Relaxed structures: ZrC

Biaxial strain was applied to ZrC in the (110) plane. Positive strain is tensile. The atoms and the rest of the lattice relaxed, so that the only stress is the imposed one.

ZrC (Fm-3m), +0.8% biaxial strain in the (110) plane, relaxed in r2SCAN (VASP):
{"group": "Immm", "cell": {"a": 3.32, "b": 3.359, "c": 4.751}, "sites": [["C", "2a", 0, 0, 0], ["Zr", "2c", 0, 0, 0.5]]}

ZrC (Fm-3m), +0.8% biaxial strain in the (110) plane, relaxed in PBEsol (VASP):
{"group": "Immm", "cell": {"a": 3.289, "b": 3.33, "c": 4.709}, "sites": [["C", "2a", 0, 0, 0], ["Zr", "2c", 0, 0, 0.5]]}

ZrC (Fm-3m), +1.6% biaxial strain in the (110) plane, relaxed in r2SCAN (VASP):
{"group": "Immm", "cell": {"a": 3.307, "b": 3.386, "c": 4.789}, "sites": [["C", "2a", 0, 0, 0], ["Zr", "2c", 0, 0, 0.5]]}

ZrC (Fm-3m), +1.6% biaxial strain in the (110) plane, relaxed in PBEsol (VASP):
{"group": "Immm", "cell": {"a": 3.276, "b": 3.356, "c": 4.746}, "sites": [["C", "2a", 0, 0, 0], ["Zr", "2c", 0, 0, 0.5]]}

ZrC (Fm-3m), +2.4% biaxial strain in the (110) plane, relaxed in r2SCAN (VASP):
{"group": "Immm", "cell": {"a": 3.295, "b": 3.413, "c": 4.826}, "sites": [["C", "2a", 0, 0, 0], ["Zr", "2c", 0, 0, 0.5]]}

ZrC (Fm-3m), +2.4% biaxial strain in the (110) plane, relaxed in PBEsol (VASP):
{"group": "Immm", "cell": {"a": 3.263, "b": 3.383, "c": 4.784}, "sites": [["C", "2a", 0, 0, 0], ["Zr", "2c", 0, 0, 0.5]]}

ZrC (Fm-3m), +2.4% biaxial strain in the (110) plane, other dimensions held, relaxed in r2SCAN (VASP):
{"group": "Immm", "cell": {"a": 3.333, "b": 3.413, "c": 4.826}, "sites": [["C", "2a", 0, 0, 0], ["Zr", "2c", 0, 0, 0.5]]}

ZrC (Fm-3m), +2.4% biaxial strain in the (110) plane, other dimensions held, relaxed in PBEsol (VASP):
{"group": "Immm", "cell": {"a": 3.303, "b": 3.383, "c": 4.784}, "sites": [["C", "2a", 0, 0, 0], ["Zr", "2c", 0, 0, 0.5]]}
